Crystal record: Ta5Rh (Cmmm)

Ta5Rh was built from Ta5Ru (Cmmm) by replacing Ru by Rh.

How was it computed?
Our DFT code relaxed the cell in r2SCAN, with our DFT code's soft PAW datasets, plane waves to 500 eV, Gaussian smearing of 0.1 eV. A copy was also relaxed with the hybrid HSE06 (our DFT code).

Computing times, on virtual CPUs of a shared Intel Xeon server
Method | k-points | One run
r2SCAN (our DFT code) | 8×8×11 | 2 min on 1 CPU
MS-PBEl (VASP) | 8×8×11 | not given
r2SCAN+SOC (our DFT code) | 8×8×11 | 2.8 min on 2 CPUs
HSE06 (our DFT code) | 7×7×9 | 2 min on 6 CPUs
HISS (our DFT code) | 7×7×9 | 1.8 min on 6 CPUs
PBEsol+DMFT (w2dynamics) | 10×8×8 | not given
One run is the wall time to compute the 6-atom cell from scratch, at fixed geometry with those k-points, plus any analysis of its bands, orbitals and charges, which differs between methods. DMFT's k-points and times are for primitive cells, which can have fewer atoms, and one run covers its bands and all the iterations of its loop.

The plasma energy is the unscreened one, from the bands' slopes on the Fermi surface, which was sampled on a fine grid of its own, and not on the k-mesh. It is not the plasmon's energy, which is shifted by transitions between bands. Among metals that have been measured, Drude fits to optical data mostly come within 10% of such values for simple and noble metals. They are up to about 40% lower for transition metals and their compounds, and lower still for strongly correlated ones. The mean over directions is a root mean square. Spin-orbit coupling can matter with Ta: in tests on metals with 5d elements, it lowered the plasma energy by 5% typically and 17% at most. The resistivity is only the part that phonons cause in a perfect, ordered crystal, by the Boltzmann equation with harmonic phonons and no thermal expansion. In tests, half of 74 compounds measured 1.1 to 2 times r2SCAN's value, or 1.2 to 2.1 times PBEsol's, in part from their defects. A quarter measured more, carbides often several times as much, and a few about a third less than was computed. Spin-orbit coupling is left out, and can matter with Ta: in tests with Ta, W, Re, Ir and Pt, leaving it out put the resistivity 4 to 36% low. The mean over directions is the inverse of the mean conductivity, and is near a polycrystal's value. HSE06 tends to make a metal's bands too wide and its moments too large, so a GGA is often nearer to measurement.

Where are the atoms?
data_Ta5Rh
_symmetry_space_group_name_H-M 'Cmmm'
_symmetry_Int_Tables_number 65
_cell_length_a 4.644
_cell_length_b 13.6
_cell_length_c 3.264
_cell_angle_alpha 90
_cell_angle_beta 90
_cell_angle_gamma 90
loop_
_atom_site_label
_atom_site_fract_x
_atom_site_fract_y
_atom_site_fract_z
Rh1 0 0.5 0.5
Ta1 0 0 0
Ta2 0 0.3362 0
Ta3 0 0.166 0.5

What does the calculation predict?
Property | Method and value
Formation energy (eV/atom) | r2SCAN gives −0.197, HSE06 gives −0.246
Volume per atom (Å³) | r2SCAN gives 17.18, HSE06 gives 17.16
Resistivity from phonons at 300 K (mean over directions), in μΩ cm | r2SCAN gives 17.6
Drude plasma energy (mean over directions), in eV | r2SCAN gives 5.51

It has no band gap in r2SCAN, and the states at the Fermi level are mainly Ta d. It has none in HSE06 or HISS either. Dynamical mean-field theory (PBEsol+DMFT in w2dynamics; U = 4.5 eV and J = 0.67 eV on Rh d) describes the paramagnet at 600 K. Such results depend on U and J. The paramagnet is a Fermi liquid. It has a mass enhancement of 1.0 and no large unscreened d moment.

What is known of its stability?
At 0 K, r2SCAN finds no imaginary vibration in a supercell of 216 atoms.